Relaxed structures: Rh6BSn4

In Rh6BSn4, one B atom in 4 was replaced by P or Ga. All runs used one cell of 44 atoms, in which the atoms and the lattice relaxed.

Rh6BSn4 (P63/mmc), relaxed in r2SCAN:
{"group": "P6_3/mmc", "cell": {"a": 5.616, "c": 13.74}, "sites": [["B", "2a", 0, 0, 0], ["Rh", "12k", 0.168, 0.3359, 0.0936], ["Sn", "2b", 0, 0, 0.25], ["Sn", "2c", "1/3", "2/3", 0.25], ["Sn", "4f", "1/3", "2/3", 0.5762]]}

Rh6BSn4 (P63/mmc), relaxed in PBEsol:
{"group": "P6_3/mmc", "cell": {"a": 5.586, "c": 13.692}, "sites": [["B", "2a", 0, 0, 0], ["Rh", "12k", 0.1682, 0.3365, 0.0933], ["Sn", "2b", 0, 0, 0.25], ["Sn", "2c", "1/3", "2/3", 0.25], ["Sn", "4f", "1/3", "2/3", 0.5768]]}

Rh6BSn4 (P63/mmc), relaxed in HSE06:
{"group": "P6_3/mmc", "cell": {"a": 5.594, "c": 13.66}, "sites": [["B", "2a", 0, 0, 0], ["Rh", "12k", 0.1678, 0.3355, 0.5936], ["Sn", "2b", 0, 0, 0.25], ["Sn", "2d", "1/3", "2/3", 0.75], ["Sn", "4f", "1/3", "2/3", 0.0761]]}

P substituting for B in Rh6BSn4 (P63/mmc), 1 in 4, relaxed in r2SCAN:
{"group": "P-3m1", "cell": {"a": 5.611, "c": 27.99}, "sites": [["B", "1b", 0, 0, 0.5], ["B", "2c", 0, 0, 0.2544], ["P", "1a", 0, 0, 0], ["Rh", "6i", 0.1674, 0.3349, 0.208], ["Rh", "6i", 0.1679, 0.3357, 0.546], ["Rh", "6i", 0.1679, 0.3358, 0.6998], ["Rh", "6i", 0.1706, 0.3411, 0.054], ["Sn", "2c", 0, 0, 0.1308], ["Sn", "2c", 0, 0, 0.3772], ["Sn", "2d", "1/3", "2/3", 0.1322], ["Sn", "2d", "1/3", "2/3", 0.2913], ["Sn", "2d", "1/3", "2/3", 0.4628], ["Sn", "2d", "1/3", "2/3", 0.6228], ["Sn", "2d", "1/3", "2/3", 0.783], ["Sn", "2d", "1/3", "2/3", 0.961]]}

P substituting for B in Rh6BSn4 (P63/mmc), 1 in 4, relaxed in PBEsol:
{"group": "P-3m1", "cell": {"a": 5.581, "c": 27.902}, "sites": [["B", "1b", 0, 0, 0.5], ["B", "2c", 0, 0, 0.2544], ["P", "1a", 0, 0, 0], ["Rh", "6i", 0.1678, 0.3355, 0.2082], ["Rh", "6i", 0.1682, 0.3363, 0.5458], ["Rh", "6i", 0.1682, 0.3364, 0.6999], ["Rh", "6i", 0.1708, 0.3415, 0.054], ["Sn", "2c", 0, 0, 0.1309], ["Sn", "2c", 0, 0, 0.3772], ["Sn", "2d", "1/3", "2/3", 0.1322], ["Sn", "2d", "1/3", "2/3", 0.2917], ["Sn", "2d", "1/3", "2/3", 0.4625], ["Sn", "2d", "1/3", "2/3", 0.6228], ["Sn", "2d", "1/3", "2/3", 0.7833], ["Sn", "2d", "1/3", "2/3", 0.962]]}

P substituting for B in Rh6BSn4 (P63/mmc), 1 in 4, relaxed in HSE06:
{"group": "P-3m1", "cell": {"a": 5.592, "c": 27.8}, "sites": [["B", "1b", 0, 0, 0.5], ["B", "2c", 0, 0, 0.2542], ["P", "1a", 0, 0, 0], ["Rh", "6i", 0.1672, 0.3344, 0.2076], ["Rh", "6i", 0.1677, 0.3354, 0.546], ["Rh", "6i", 0.1677, 0.3355, 0.7001], ["Rh", "6i", 0.1704, 0.3408, 0.0534], ["Sn", "2c", 0, 0, 0.1305], ["Sn", "2c", 0, 0, 0.3771], ["Sn", "2d", "1/3", "2/3", 0.1321], ["Sn", "2d", "1/3", "2/3", 0.2911], ["Sn", "2d", "1/3", "2/3", 0.4628], ["Sn", "2d", "1/3", "2/3", 0.6229], ["Sn", "2d", "1/3", "2/3", 0.7831], ["Sn", "2d", "1/3", "2/3", 0.9604]]}

Ga substituting for B in Rh6BSn4 (P63/mmc), 1 in 4, relaxed in r2SCAN:
{"group": "P-3m1", "cell": {"a": 5.614, "c": 28.159}, "sites": [["B", "1b", 0, 0, 0.5], ["B", "2c", 0, 0, 0.2561], ["Ga", "1a", 0, 0, 0], ["Rh", "6i", 0.1674, 0.3348, 0.2104], ["Rh", "6i", 0.168, 0.3359, 0.5456], ["Rh", "6i", 0.1681, 0.3362, 0.6983], ["Rh", "6i", 0.1734, 0.3468, 0.0596], ["Sn", "2c", 0, 0, 0.1325], ["Sn", "2c", 0, 0, 0.3779], ["Sn", "2d", "1/3", "2/3", 0.135], ["Sn", "2d", "1/3", "2/3", 0.2926], ["Sn", "2d", "1/3", "2/3", 0.4629], ["Sn", "2d", "1/3", "2/3", 0.622], ["Sn", "2d", "1/3", "2/3", 0.7814], ["Sn", "2d", "1/3", "2/3", 0.9602]]}

Ga substituting for B in Rh6BSn4 (P63/mmc), 1 in 4, relaxed in PBEsol:
{"group": "P-3m1", "cell": {"a": 5.584, "c": 28.069}, "sites": [["B", "1b", 0, 0, 0.5], ["B", "2c", 0, 0, 0.2563], ["Ga", "1a", 0, 0, 0], ["Rh", "6i", 0.1677, 0.3354, 0.2107], ["Rh", "6i", 0.1683, 0.3365, 0.5454], ["Rh", "6i", 0.1684, 0.3368, 0.6983], ["Rh", "6i", 0.1735, 0.347, 0.0596], ["Sn", "2c", 0, 0, 0.1328], ["Sn", "2c", 0, 0, 0.378], ["Sn", "2d", "1/3", "2/3", 0.1352], ["Sn", "2d", "1/3", "2/3", 0.2932], ["Sn", "2d", "1/3", "2/3", 0.4625], ["Sn", "2d", "1/3", "2/3", 0.6219], ["Sn", "2d", "1/3", "2/3", 0.7817], ["Sn", "2d", "1/3", "2/3", 0.9622]]}

Ga substituting for B in Rh6BSn4 (P63/mmc), 1 in 4, relaxed in HSE06:
{"group": "P-3m1", "cell": {"a": 5.598, "c": 27.958}, "sites": [["B", "1b", 0, 0, 0.5], ["B", "2c", 0, 0, 0.256], ["Ga", "1a", 0, 0, 0], ["Rh", "6i", 0.1672, 0.3344, 0.2103], ["Rh", "6i", 0.1678, 0.3355, 0.5456], ["Rh", "6i", 0.1679, 0.3359, 0.6984], ["Rh", "6i", 0.1734, 0.3468, 0.0594], ["Sn", "2c", 0, 0, 0.1322], ["Sn", "2c", 0, 0, 0.3778], ["Sn", "2d", "1/3", "2/3", 0.1349], ["Sn", "2d", "1/3", "2/3", 0.2925], ["Sn", "2d", "1/3", "2/3", 0.4629], ["Sn", "2d", "1/3", "2/3", 0.6221], ["Sn", "2d", "1/3", "2/3", 0.7817], ["Sn", "2d", "1/3", "2/3", 0.9596]]}
